Relaxed structures: PbTe

In PbTe, one Te atom in 16 was replaced by As, Sb or Bi. All runs used one cell of 32 atoms, in which the atoms and the lattice relaxed.

As substituting for Te in PbTe (Fm-3m), 1 in 16, relaxed in PBEsol (GPAW):
{"group": "Im-3m", "cell": {"a": 12.782}, "sites": [["As", "2a", 0, 0, 0], ["Pb", "8c", 0.25, 0.25, 0.25], ["Pb", "12d", 0, 0.25, 0.5], ["Pb", "12e", 0, 0, 0.236], ["Te", "6b", 0, 0, 0.5], ["Te", "24h", 0, 0.2501, 0.2501]]}
